Relaxed structures: Pt3TeSe5

Biaxial strain was applied to Pt3TeSe5 in the (0001) plane. Positive strain is tensile. The atoms and the rest of the lattice relaxed, so that the only stress is the imposed one.

Pt3TeSe5 (P3m1), +0.8% biaxial strain in the (0001) plane, relaxed in r2SCAN+D3(BJ) (VASP):
{"group": "P3m1", "cell": {"a": 3.82, "c": 15.232}, "sites": [["Pt", "1b", "1/3", "2/3", 0.324], ["Pt", "1b", "1/3", "2/3", 0.6741], ["Pt", "1b", "1/3", "2/3", 0.999], ["Se", "1a", 0, 0, 0.081], ["Se", "1a", 0, 0, 0.7566], ["Se", "1c", "2/3", "1/3", 0.2387], ["Se", "1c", "2/3", "1/3", 0.5922], ["Se", "1c", "2/3", "1/3", 0.917], ["Te", "1a", 0, 0, 0.4174]]}

Pt3TeSe5 (P3m1), +0.8% biaxial strain in the (0001) plane, relaxed in rev-vdW-DF2 (VASP):
{"group": "P3m1", "cell": {"a": 3.869, "c": 14.81}, "sites": [["Pt", "1b", "1/3", "2/3", 0.3251], ["Pt", "1b", "1/3", "2/3", 0.6733], ["Pt", "1b", "1/3", "2/3", 0.9984], ["Se", "1a", 0, 0, 0.0827], ["Se", "1a", 0, 0, 0.7583], ["Se", "1c", "2/3", "1/3", 0.2375], ["Se", "1c", "2/3", "1/3", 0.5892], ["Se", "1c", "2/3", "1/3", 0.9142], ["Te", "1a", 0, 0, 0.4213]]}

Pt3TeSe5 (P3m1), +1.6% biaxial strain in the (0001) plane, relaxed in r2SCAN+D3(BJ) (VASP):
{"group": "P3m1", "cell": {"a": 3.85, "c": 14.993}, "sites": [["Pt", "1b", "1/3", "2/3", 0.3252], ["Pt", "1b", "1/3", "2/3", 0.6732], ["Pt", "1b", "1/3", "2/3", 0.9987], ["Se", "1a", 0, 0, 0.081], ["Se", "1a", 0, 0, 0.7561], ["Se", "1c", "2/3", "1/3", 0.2395], ["Se", "1c", "2/3", "1/3", 0.591], ["Se", "1c", "2/3", "1/3", 0.9165], ["Te", "1a", 0, 0, 0.4188]]}

Pt3TeSe5 (P3m1), +1.6% biaxial strain in the (0001) plane, relaxed in rev-vdW-DF2 (VASP):
{"group": "P3m1", "cell": {"a": 3.9, "c": 14.626}, "sites": [["Pt", "1b", "1/3", "2/3", 0.3257], ["Pt", "1b", "1/3", "2/3", 0.6728], ["Pt", "1b", "1/3", "2/3", 0.9983], ["Se", "1a", 0, 0, 0.0826], ["Se", "1a", 0, 0, 0.7578], ["Se", "1c", "2/3", "1/3", 0.238], ["Se", "1c", "2/3", "1/3", 0.5888], ["Se", "1c", "2/3", "1/3", 0.9142], ["Te", "1a", 0, 0, 0.4217]]}

Pt3TeSe5 (P3m1), +2.4% biaxial strain in the (0001) plane, relaxed in r2SCAN+D3(BJ) (VASP):
{"group": "P3m1", "cell": {"a": 3.881, "c": 14.776}, "sites": [["Pt", "1b", "1/3", "2/3", 0.3258], ["Pt", "1b", "1/3", "2/3", 0.6729], ["Pt", "1b", "1/3", "2/3", 0.9984], ["Se", "1a", 0, 0, 0.0809], ["Se", "1a", 0, 0, 0.756], ["Se", "1c", "2/3", "1/3", 0.2398], ["Se", "1c", "2/3", "1/3", 0.5906], ["Se", "1c", "2/3", "1/3", 0.9161], ["Te", "1a", 0, 0, 0.4195]]}

Pt3TeSe5 (P3m1), +2.4% biaxial strain in the (0001) plane, relaxed in rev-vdW-DF2 (VASP):
{"group": "P3m1", "cell": {"a": 3.93, "c": 14.461}, "sites": [["Pt", "1b", "1/3", "2/3", 0.3258], ["Pt", "1b", "1/3", "2/3", 0.6729], ["Pt", "1b", "1/3", "2/3", 0.9982], ["Se", "1a", 0, 0, 0.0823], ["Se", "1a", 0, 0, 0.7578], ["Se", "1c", "2/3", "1/3", 0.2381], ["Se", "1c", "2/3", "1/3", 0.5891], ["Se", "1c", "2/3", "1/3", 0.9142], ["Te", "1a", 0, 0, 0.4216]]}

Pt3TeSe5 (P3m1), +2.4% biaxial strain in the (0001) plane, other dimensions held, relaxed in r2SCAN+D3(BJ) (VASP):
{"group": "P3m1", "cell": {"a": 3.881, "c": 15.509}, "sites": [["Pt", "1b", "1/3", "2/3", 0.3236], ["Pt", "1b", "1/3", "2/3", 0.6746], ["Pt", "1b", "1/3", "2/3", 0.9991], ["Se", "1a", 0, 0, 0.0782], ["Se", "1a", 0, 0, 0.7542], ["Se", "1c", "2/3", "1/3", 0.2411], ["Se", "1c", "2/3", "1/3", 0.5956], ["Se", "1c", "2/3", "1/3", 0.92], ["Te", "1a", 0, 0, 0.4136]]}

Pt3TeSe5 (P3m1), +2.4% biaxial strain in the (0001) plane, other dimensions held, relaxed in rev-vdW-DF2 (VASP):
{"group": "P3m1", "cell": {"a": 3.93, "c": 15.002}, "sites": [["Pt", "1b", "1/3", "2/3", 0.3253], ["Pt", "1b", "1/3", "2/3", 0.6731], ["Pt", "1b", "1/3", "2/3", 0.9986], ["Se", "1a", 0, 0, 0.0804], ["Se", "1a", 0, 0, 0.7557], ["Se", "1c", "2/3", "1/3", 0.24], ["Se", "1c", "2/3", "1/3", 0.5915], ["Se", "1c", "2/3", "1/3", 0.9168], ["Te", "1a", 0, 0, 0.4185]]}
